Relaxed structures: KCoF3

In KCoF3 at 1.5 GPa, every Co atom was replaced by Fe, Ni or Cd. Each began in the structure of KCoF3, and the atoms and the lattice relaxed at 1.5 GPa within its symmetry.

KCoF3 (P4/mmm), at 1.5 GPa, spin-polarized, relaxed in r2SCAN (VASP):
{"group": "P4/mmm", "cell": {"a": 3.998, "c": 4.038}, "sites": [["Co", "1d", 0.5, 0.5, 0.5], ["F", "1c", 0.5, 0.5, 0], ["F", "2e", 0, 0.5, 0.5], ["K", "1a", 0, 0, 0]]}

KCoF3 (P4/mmm), at 1.5 GPa, spin-polarized, relaxed in PBEsol (VASP):
{"group": "P4/mmm", "cell": {"a": 3.982, "c": 4.035}, "sites": [["Co", "1d", 0.5, 0.5, 0.5], ["F", "1c", 0.5, 0.5, 0], ["F", "2e", 0, 0.5, 0.5], ["K", "1a", 0, 0, 0]]}

KFeF3 (P4/mmm), at 1.5 GPa, spin-polarized, relaxed in r2SCAN (VASP):
{"group": "P4/mmm", "cell": {"a": 4.051, "c": 4.096}, "sites": [["F", "1c", 0.5, 0.5, 0], ["F", "2e", 0, 0.5, 0.5], ["Fe", "1d", 0.5, 0.5, 0.5], ["K", "1a", 0, 0, 0]]}

KFeF3 (P4/mmm), at 1.5 GPa, spin-polarized, relaxed in PBEsol (VASP):
{"group": "P4/mmm", "cell": {"a": 4.036, "c": 4.103}, "sites": [["F", "1c", 0.5, 0.5, 0], ["F", "2e", 0, 0.5, 0.5], ["Fe", "1d", 0.5, 0.5, 0.5], ["K", "1a", 0, 0, 0]]}

KNiF3 (P4/mmm), at 1.5 GPa, spin-polarized, relaxed in r2SCAN (VASP):
{"group": "P4/mmm", "cell": {"a": 3.987, "c": 3.969}, "sites": [["F", "1c", 0.5, 0.5, 0], ["F", "2e", 0, 0.5, 0.5], ["K", "1a", 0, 0, 0], ["Ni", "1d", 0.5, 0.5, 0.5]]}

KNiF3 (P4/mmm), at 1.5 GPa, spin-polarized, relaxed in PBEsol (VASP):
{"group": "P4/mmm", "cell": {"a": 3.976, "c": 3.956}, "sites": [["F", "1c", 0.5, 0.5, 0], ["F", "2e", 0, 0.5, 0.5], ["K", "1a", 0, 0, 0], ["Ni", "1d", 0.5, 0.5, 0.5]]}

KCdF3 (Pm-3m), at 1.5 GPa, relaxed in r2SCAN (VASP):
{"group": "Pm-3m", "cell": {"a": 4.367}, "sites": [["Cd", "1b", 0.5, 0.5, 0.5], ["F", "3c", 0, 0.5, 0.5], ["K", "1a", 0, 0, 0]]}

KCdF3 (Pm-3m), at 1.5 GPa, relaxed in PBEsol (VASP):
{"group": "Pm-3m", "cell": {"a": 4.364}, "sites": [["Cd", "1b", 0.5, 0.5, 0.5], ["F", "3c", 0, 0.5, 0.5], ["K", "1a", 0, 0, 0]]}
